Crystal record: Pd3Au3In2 (R-3m)

Pd3Au3In2 was modelled from Ni3Cu3Sn2 (R-3m; itself made from Ni3Sn by substitution) by replacing Ni by Pd, then replacing Cu by Au, then replacing Sn by In.

VASP relaxed the cell in PBE, with PBE PAW potentials (Pd, In_d, Au), a 450 eV cutoff, Gaussian smearing of 0.1 eV. A copy was also relaxed with the machine-learned potential MACE-MPA-0.

Computing times, on virtual CPUs of a shared server
Method | k-points | One run
PBE (VASP) | 10×10×10 | 3.3 min on 2 CPUs
MACE-MPA-0 | n/a | under 1 s on 1 CPU
One run is the wall time to compute the 8-atom cell from scratch, at fixed geometry with those k-points, plus any analysis of its bands, orbitals and charges, which differs between methods.

A machine-learned potential finds that this structure, once disturbed, distorts and gains at least 37 meV per atom. The density of states is a broadened average over interpolated bands, and can be 20% or more from the value at the Fermi level itself.

Method | Formation energy (eV/atom) | Volume per atom (Å³) | Density of states at E_F (states/eV per atom)
PBE | −0.282 | 17.79 | 0.37
MACE-MPA-0 | −0.285 | 17.88 | n/a

It has no band gap in PBE.

At 0 K, MACE-MPA-0 finds almost no stiffness against one strain.

The crystal is trigonal, R-3m (No. 166, hexagonal axes), with a = 4.621 Å, c = 23.092 Å. Its sites are Pd 3a (0, 0, 0), 6c (0, 0, 0.3782); Au 3b (0, 0, 1/2), 6c (0, 0, 0.1225); In 6c (0, 0, 0.2595).